Crystal record: Hf2S2TeSe (P2/m)

This crystal was derived from HfSSe (C2/m; itself made from HfSe2 by substitution) by making a 2 + 2 superlattice of Se and Te (100) planes ({0001} on the underlying hexagonal axes).

Method
Structure relaxed by r2SCAN+D3(BJ) in the program VASP. Relaxed separately: rev-vdW-DF2 (VASP).

Computing times, on virtual CPUs of a shared Intel Xeon server
Method | k-points | One run
r2SCAN+D3(BJ) (VASP) | 6×4×2 | not given
r2SCAN+D3(BJ) (GPAW) | 6×4×2 | 2.2 min on 8 CPUs
rev-vdW-DF2 (VASP) | 6×4×2 | not given
r2SCAN+rVV10 (VASP) | 6×4×2 | not given
HSE06 (VASP) | 4×2×1 | not given
One run is the wall time to compute the 12-atom cell from scratch, at fixed geometry with those k-points, plus any analysis of its bands, orbitals and charges, which differs between methods.

The formation energy's elemental references include the S8 molecule.

Structure
{"space_group": "P2/m (No. 10)", "abc_angstrom": [6.439, 3.717, 12.852], "angles": [90, 91.95, 90], "sites": [["S", "2n", 0.1615, 0.5, 0.3944], ["S", "2m", 0.3392, 0, 0.1071], ["Te", "2m", 0.3445, 0, 0.6467], ["Se", "2n", 0.8432, 0.5, 0.1232], ["Hf", "1a", 0, 0, 0], ["Hf", "1h", 0.5, 0.5, 0.5], ["Hf", "1e", 0.5, 0.5, 0], ["Hf", "1c", 0, 0, 0.5]]}

Properties
Formation energy (eV/atom): r2SCAN+D3(BJ) gives −1.560, rev-vdW-DF2 gives −1.386
Volume per atom (Å³): r2SCAN+D3(BJ) gives 25.62, rev-vdW-DF2 gives 25.17

It has no band gap in r2SCAN+D3(BJ).